Orthorhombic Ga2NCl from first principles

This crystal was modelled from In2NCl (Pmn21; itself made from InS by substitution) by replacing In by Ga.

We optimised the atoms and lattice with plane-wave rev-vdW-DF2 in VASP, keeping the symmetry. We then ran the hybrid HSE06@PBE (GPAW) on the result.

Computing times, on virtual CPUs of a shared server
Method | k-points | One run
rev-vdW-DF2 (VASP) | 8×2×5 | not given
HSE06@PBE (GPAW) | 4×1×3 | 62 s on 2 CPUs
One run is the wall time to compute the 8-atom cell from scratch, at fixed geometry with those k-points, plus any analysis of its bands, orbitals and charges, which differs between methods.

A machine-learned potential finds that this structure, once disturbed, distorts and gains at least 129 meV per atom. The HSE06@PBE k-mesh misses a band edge, which was reached by a step of 0.22 eV along the rev-vdW-DF2 bands.

The crystal is orthorhombic (Pmn21). Its primitive cell in POSCAR format:
Ga2NCl
1.0
3.1017 0 0
0 10.4033 0
0 0 4.4108
N Cl Ga
2 2 4
Direct
0 0.0892 0.0264
0.5 0.9108 0.5264
0 0.3811 0.8958
0.5 0.6189 0.3958
0 0.9202 0.8142
0 0.7824 0.2635
0.5 0.0798 0.3142
0.5 0.2176 0.7635

Property | rev-vdW-DF2 | HSE06@PBE
Band gap (eV) | 1.68 | 2.61
Formation energy (eV/atom) | −0.435 | n/a
Volume per atom (Å³) | 17.79 | n/a

In rev-vdW-DF2 the gap is nearly direct; the conduction edge is mainly Ga s and N s. Local-orbital LDA in the program CP2K disagrees on the formation energy, giving −0.565 eV/atom.